Relaxed structures: InTiCN

In InTiCN, every Ti atom was replaced by Cr or Zr. Each began in the structure of InTiCN, and the atoms and the lattice relaxed within its symmetry.

InCrCN (P4/mmm), held on the lattice of InTiCN, spin-polarized, relaxed in PBE (ABINIT):
{"group": "P4/mmm", "cell": {"a": 3.162, "c": 4.767}, "sites": [["C", "1b", 0, 0, 0.5], ["Cr", "1a", 0, 0, 0], ["In", "1d", 0.5, 0.5, 0.5], ["N", "1c", 0.5, 0.5, 0]]}
